Relaxed structures: BeCdSi2P4

In BeCdSi2P4, every Si atom was replaced by Ge or Sn. Each began in the structure of BeCdSi2P4, and the atoms and the lattice relaxed within its symmetry.

BeCdSi2P4 (I-4), relaxed in LDA (Quantum ESPRESSO):
{"group": "I-4", "cell": {"a": 5.296, "c": 10.368}, "sites": [["Be", "2a", 0, 0, 0], ["Cd", "2d", 0, 0.5, 0.75], ["P", "8g", 0.2247, 0.2627, 0.1141], ["Si", "2b", 0, 0, 0.5], ["Si", "2c", 0, 0.5, 0.25]]}

BeCdGe2P4 (I-4), relaxed in LDA (Quantum ESPRESSO):
{"group": "I-4", "cell": {"a": 5.363, "c": 10.618}, "sites": [["Be", "2a", 0, 0, 0], ["Cd", "2d", 0, 0.5, 0.75], ["Ge", "2b", 0, 0, 0.5], ["Ge", "2c", 0, 0.5, 0.25], ["P", "8g", 0.2239, 0.2498, 0.1144]]}

BeCdSn2P4 (I-4), relaxed in LDA (Quantum ESPRESSO):
{"group": "I-4", "cell": {"a": 5.548, "c": 11.192}, "sites": [["Be", "2a", 0, 0, 0], ["Cd", "2d", 0, 0.5, 0.75], ["P", "8g", 0.2227, 0.2232, 0.1141], ["Sn", "2b", 0, 0, 0.5], ["Sn", "2c", 0, 0.5, 0.25]]}

BeCdGe2P4 (I-4), held on the lattice of BeCdSi2P4, relaxed in r2SCAN (VASP):
{"group": "I-4", "cell": {"a": 5.375, "c": 10.46}, "sites": [["Be", "2a", 0, 0, 0], ["Cd", "2d", 0, 0.5, 0.75], ["Ge", "2b", 0, 0, 0.5], ["Ge", "2c", 0, 0.5, 0.25], ["P", "8g", 0.2235, 0.253, 0.114]]}

BeCdGe2P4 (I-4), held on the lattice of BeCdSi2P4, relaxed in PBEsol (VASP):
{"group": "I-4", "cell": {"a": 5.346, "c": 10.443}, "sites": [["Be", "2a", 0, 0, 0], ["Cd", "2d", 0, 0.5, 0.75], ["Ge", "2b", 0, 0, 0.5], ["Ge", "2c", 0, 0.5, 0.25], ["P", "8g", 0.2229, 0.2501, 0.1137]]}

BeCdGe2P4 (I-4), held on the lattice of BeCdSi2P4, relaxed in LDA (Quantum ESPRESSO):
{"group": "I-4", "cell": {"a": 5.296, "c": 10.369}, "sites": [["Be", "2a", 0, 0, 0], ["Cd", "2d", 0, 0.5, 0.75], ["Ge", "2b", 0, 0, 0.5], ["Ge", "2c", 0, 0.5, 0.25], ["P", "8g", 0.2228, 0.2488, 0.1137]]}
